Sb2RuTiO6 (R-3m)

Sb2RuTiO6 was built from Bi2RuFeO6 (R-3m; itself made from BiFeO3 by substitution) by replacing Fe by Ti, then replacing Bi by Sb.

How was it computed?
Structure relaxed by r2SCAN in the program VASP. Also run on that structure: the hybrid HSE06 (VASP). Relaxed separately: PBEsol (VASP) and the machine-learned potential SevenNet-0.

Computing times, on virtual CPUs of a shared Intel Xeon server
Method | k-points | One run
r2SCAN (VASP) | 6×6×6 | not given
r2SCAN (GPAW) | 6×6×6 | 11 min on 8 CPUs
PBEsol (VASP) | 6×6×6 | not given
mBJ (VASP) | 6×6×6 | not given
HSE06 (VASP) | 3×3×3 | not given
SevenNet-0 | n/a | under 1 s on 1 CPU
One run is the wall time to compute the 10-atom cell from scratch, at fixed geometry with those k-points, plus any analysis of its bands, orbitals and charges, which differs between methods.

A machine-learned potential finds that this structure, once disturbed, distorts and gains at least 57 meV per atom. Spin-orbit coupling is left out of the properties listed below, though the crystal holds Sb.

Where are the atoms?
data_Sb2RuTiO6
_symmetry_space_group_name_H-M 'R-3m'
_symmetry_Int_Tables_number 166
_cell_length_a 5.602
_cell_length_b 5.602
_cell_length_c 14.741
_cell_angle_alpha 90
_cell_angle_beta 90
_cell_angle_gamma 120
loop_
_atom_site_label
_atom_site_fract_x
_atom_site_fract_y
_atom_site_fract_z
O1 0.1559 0.3117 0.0989
Ti1 0 0 0.5
Ru1 0 0 0
Sb1 0 0 0.197

Ti has 6 O at 1.99 Å; Sb has 3 O at 2.09 Å; Ru has 6 O at 2.10 Å.

What does the calculation predict?
Band gap (eV): r2SCAN gives 0.02, HSE06 gives 0.87, PBEsol gives 0.00
Formation energy (eV/atom): r2SCAN gives −1.602, PBEsol gives −1.517, SevenNet-0 gives −1.509
Volume per atom (Å³): r2SCAN gives 13.36, PBEsol gives 12.74, SevenNet-0 gives 13.65

The r2SCAN gap is so narrow that the bands may be crossed or inverted.

What is known of its stability?
At 0 K, SevenNet-0 finds it unstable, with imaginary vibration at the zone centre (down to 117i cm⁻¹).